AuGaS2 (Cc)

The starting structure is a calculated one from the Alexandria database (agm002181666).

How was it computed?
HSE06: hybrid DFT (our DFT code), gave the structure
r2SCAN: meta-GGA DFT (our DFT code), relaxed for itself
r2SCAN+D3(BJ)-ATM+SOC: meta-GGA DFT (our DFT code), at the HSE06 geometry
PET-MAD-S 1.6+D3(BJ): machine-learned potential, relaxed for itself

Computing times, on virtual CPUs of a shared AMD EPYC server
Method | k-points | One run
HSE06 (our DFT code) | 5×5×5 | 2.4 min on 2 CPUs
r2SCAN (our DFT code) | 5×5×5 | 62 s on 1 CPU
r2SCAN+D3(BJ)-ATM+SOC (our DFT code) | 5×5×5 | 75 s on 2 CPUs
HISS (our DFT code) | 3×3×3 | 69 s on 1 CPU
G0W0@r2SCAN (VASP) | 4×4×4 | not given
PET-MAD-S 1.6+D3(BJ) | n/a | under 1 s on 1 CPU
One run is the wall time to compute the 8-atom cell from scratch, at fixed geometry with those k-points, plus any analysis of its bands, orbitals and charges, which differs between methods. Semilocal runs correct the energies, forces and stresses of HISS (our DFT code) for a coarse k-mesh, and a single run's time leaves them out.

The formation energy's elemental references include the S8 molecule.

Where are the atoms?
Monoclinic, Cc (No. 9), with a = 8.623 Å, b = 8.730 Å, c = 6.362 Å, β = 130.8°
S 4a (0.328, 0.114, 0.312), 4a (0.244, 0.673, 0.234)
Ga 4a (0.412, 0.120, 0.037)
Au 4a (0.500, 0.492, 0.499)

Ga has 4 S at 2.30 to 2.33 Å.

What does the calculation predict?
Property | HSE06 | r2SCAN | r2SCAN+D3(BJ)-ATM+SOC | PET-MAD-S 1.6+D3(BJ)
Band gap (eV) | 2.36 | 1.71 | 1.73 | n/a
Formation energy (eV/atom) | −0.510 | −0.537 | n/a | −0.569
Volume per atom (Å³) | 22.64 | 21.94 | n/a | 21.05
Bulk modulus (GPa) | n/a | n/a | n/a | 36
Harmonic-mean electron mass (m_e) | n/a | 0.389 | 0.465 | n/a
Harmonic-mean hole mass (m_e) | n/a | 0.43 | 0.47 | n/a

In HSE06 the gap is indirect. PBEsol in our DFT code disagrees on the band gap, giving 1.00 eV.

What is known of its stability?
At 0 K, PBEsol in our DFT code finds no imaginary vibration at the zone centre.